Relaxed structures: CSe2

Hydrostatic pressure was applied to CSe2. The atoms and the lattice relaxed at each pressure.

CSe2 (Pa-3), at 0.5 GPa, relaxed in r2SCAN+rVV10 (our DFT code):
{"group": "Pa-3", "cell": {"a": 6.939}, "sites": [["C", "4a", 0, 0, 0], ["Se", "8c", 0.1407, 0.1407, 0.1407]]}

CSe2 (Pa-3), at 0.5 GPa, relaxed in rVV10 (our DFT code):
{"group": "Pa-3", "cell": {"a": 6.925}, "sites": [["C", "4a", 0, 0, 0], ["Se", "8c", 0.1429, 0.1429, 0.1429]]}

CSe2 (Pa-3), at 0.5 GPa, relaxed in LDA (VASP):
{"group": "Pa-3", "cell": {"a": 6.677}, "sites": [["C", "4a", 0, 0, 0], ["Se", "8c", 0.1466, 0.1466, 0.1466]]}

CSe2 (Pa-3), at 1 GPa, relaxed in r2SCAN+rVV10 (our DFT code):
{"group": "Pa-3", "cell": {"a": 6.849}, "sites": [["C", "4a", 0, 0, 0], ["Se", "8c", 0.1425, 0.1425, 0.1425]]}

CSe2 (Pa-3), at 1 GPa, relaxed in rVV10 (our DFT code):
{"group": "Pa-3", "cell": {"a": 6.845}, "sites": [["C", "4a", 0, 0, 0], ["Se", "8c", 0.1445, 0.1445, 0.1445]]}

CSe2 (Pa-3), at 1 GPa, relaxed in LDA (VASP):
{"group": "Pa-3", "cell": {"a": 6.608}, "sites": [["C", "4a", 0, 0, 0], ["Se", "8c", 0.1481, 0.1481, 0.1481]]}

CSe2 (Pa-3), at 1.5 GPa, relaxed in LDA (VASP):
{"group": "Pa-3", "cell": {"a": 6.55}, "sites": [["C", "4a", 0, 0, 0], ["Se", "8c", 0.1494, 0.1494, 0.1494]]}

CSe2 (Pa-3), at 2 GPa, relaxed in r2SCAN+rVV10 (our DFT code):
{"group": "Pa-3", "cell": {"a": 6.714}, "sites": [["C", "4a", 0, 0, 0], ["Se", "8c", 0.1453, 0.1453, 0.1453]]}

CSe2 (Pa-3), at 2 GPa, relaxed in rVV10 (our DFT code):
{"group": "Pa-3", "cell": {"a": 6.722}, "sites": [["C", "4a", 0, 0, 0], ["Se", "8c", 0.147, 0.147, 0.147]]}

CSe2 (Pa-3), at 2 GPa, relaxed in LDA (VASP):
{"group": "Pa-3", "cell": {"a": 6.499}, "sites": [["C", "4a", 0, 0, 0], ["Se", "8c", 0.1506, 0.1506, 0.1506]]}
